HfRu2P2 (I4/mmm)

This crystal was built from ScRu2P2 (I4/mmm) by replacing Sc by Hf.

Our DFT code relaxed the cell in r2SCAN, with our DFT code's soft PAW datasets, plane waves to 500 eV, Gaussian smearing of 0.1 eV. A copy was also relaxed with PBEsol (our DFT code).

Computing times, on virtual CPUs of a shared AMD EPYC server
Method | k-points | One run
r2SCAN (our DFT code) | 9×9×9 | 22 s on 1 CPU
PBEsol (our DFT code) | 9×9×9 | 17 s on 1 CPU
rSCAN (VASP) | 9×9×9 | not given
TM (VASP) | 9×9×9 | not given
HSE06 (our DFT code) | 7×7×7 | 38 s on 2 CPUs
PBEsol+DMFT (w2dynamics) | 12×12×12 | not given
One run is the wall time to compute the 5-atom cell from scratch, at fixed geometry with those k-points, plus any analysis of its bands, orbitals and charges, which differs between methods. DMFT's k-points and times are for primitive cells, which can have fewer atoms, and one run covers its bands and all the iterations of its loop.

The formation energy's elemental references include orthorhombic P. The plasma energy is the unscreened one, from the bands' slopes on the Fermi surface, which was sampled on a fine grid of its own, and not on the k-mesh. It is not the plasmon's energy, which is shifted by transitions between bands. Among metals that have been measured, Drude fits to optical data mostly come within 10% of such values for simple and noble metals. They are up to about 40% lower for transition metals and their compounds, and lower still for strongly correlated ones. The mean over directions is a root mean square. Spin-orbit coupling can matter with Hf: in tests on metals with 5d elements, it lowered the plasma energy by 5% typically and 17% at most. The product ρλ of resistivity and mean free path follows from the Fermi surface alone, which was sampled on a fine grid of its own, and not on the k-mesh. It assumes one mean free path λ for all electrons, and gives neither ρ nor λ by itself. The smaller it is, the less resistivity a thin film's or wire's surfaces add. As a guide to real films it is rough: among metals that have been measured, fits to resistivity against thickness match it for some, and are larger for most, at times tenfold. The mean over directions is a harmonic one, and can be far from the value in any one direction: here the values in the basal plane and along c differ by a factor of up to 1.6. Spin-orbit coupling can matter with Hf: in tests on W and Pt, it raised ρλ by 10 to 25%.

The crystal is tetragonal (I4/mmm). Its primitive cell in extended XYZ format, in Å:
5
Lattice="-3.9572 0 0 0 3.9572 0 1.9786 -1.9786 -4.6175" pbc="T T T"
P -1.979 1.979 -1.092
P 0 0 -3.525
Hf 0 0 0
Ru -1.979 0 -2.309
Ru 0 1.979 -2.309

At 0 K, PBEsol finds an imaginary vibration in a supercell of 320 atoms, which may only come from too few k-points, though PBEsol in the program VASP finds no imaginary vibration at the zone centre.

Property | Method and value
Formation energy (eV/atom) | r2SCAN gives −0.848, PBEsol gives −0.860
Volume per atom (Å³) | r2SCAN gives 14.46, PBEsol gives 14.29
Drude plasma energy (mean over directions), in eV | r2SCAN gives 5.03, PBEsol gives 5.04
Resistivity times mean free path, ρλ (mean over directions), in 10⁻¹⁶ Ω m² | r2SCAN gives 13.1, PBEsol gives 12.7

It has no band gap in r2SCAN, and the states at the Fermi level are mainly Ru d and Hf d. It has none in HSE06 either. Dynamical mean-field theory (PBEsol+DMFT in w2dynamics; U = 4.7 eV and J = 0.62 eV on Ru d; a static U of 2 eV on P p) describes the paramagnet at 600 K. Such results depend on U and J, and some true Mott insulators stay metals. The paramagnet is a Fermi liquid. It has a mass enhancement of 1.1 and no large unscreened d moment.